Relaxed structures: MnWO4

In MnWO4, one W atom in 4 was replaced by Nb or Mo. All runs used one cell of 24 atoms, in which the atoms and the lattice relaxed.

Nb substituting for W in MnWO4 (P2/c), 1 in 4, spin-polarized, relaxed in PBEsol (VASP):
24
Lattice="-4.5934 0 -4.9803 4.7706 0 -4.9752 -4.682 -5.6803 -0.0025" pbc="T T T"
Mn -2.205 -3.8 -8.715
W 0.155 -0.983 -8.711
O -3.259 -2.18 -7.901
O -3.538 -5.062 -7.797
O -0.91 -0.615 -7.144
O -1.087 -3.543 -6.995
W -4.578 -4.692 -6.195
Mn -2.23 -1.885 -6.223
O -3.373 -3.543 -5.451
O 1.31 -3.534 -5.456
O -3.55 -0.615 -5.303
O 1.108 -0.604 -5.347
O -5.647 -5.037 -4.657
O -0.922 -5.062 -4.65
O -1.201 -2.18 -4.546
O -5.815 -2.125 -4.504
Mn -2.255 -3.8 -3.732
Nb 0.066 -1.06 -3.733
O -3.416 -2.125 -2.968
O -3.584 -5.037 -2.815
O -0.975 -0.604 -2.12
O -1.177 -3.534 -2.011
W -4.653 -4.692 -1.276
Mn -2.319 -1.851 -1.246

Mo substituting for W in MnWO4 (P2/c), 1 in 4, spin-polarized, relaxed in PBEsol (VASP):
24
Lattice="-4.6256 0 -4.9707 4.8111 0 -4.9715 -4.7183 -5.699 0.0004" pbc="T T T"
Mn -2.204 -3.844 -8.702
W 0.162 -1 -8.699
O -3.345 -2.145 -7.949
O -3.557 -5.092 -7.771
O -0.891 -0.608 -7.134
O -1.092 -3.553 -6.966
W -4.61 -4.694 -6.194
Mn -2.243 -1.856 -6.214
O -3.394 -3.553 -5.461
O 1.318 -3.55 -5.468
O -3.595 -0.608 -5.293
O 1.113 -0.613 -5.286
O -5.663 -5.085 -4.653
O -0.929 -5.092 -4.656
O -5.858 -2.139 -4.475
O -1.142 -2.145 -4.478
Mn -2.282 -3.844 -3.725
Mo 0.07 -1.039 -3.728
O -3.439 -2.139 -2.981
O -3.634 -5.085 -2.803
O -0.974 -0.613 -2.17
O -1.179 -3.55 -1.989
W -4.688 -4.694 -1.262
Mn -2.336 -1.847 -1.243
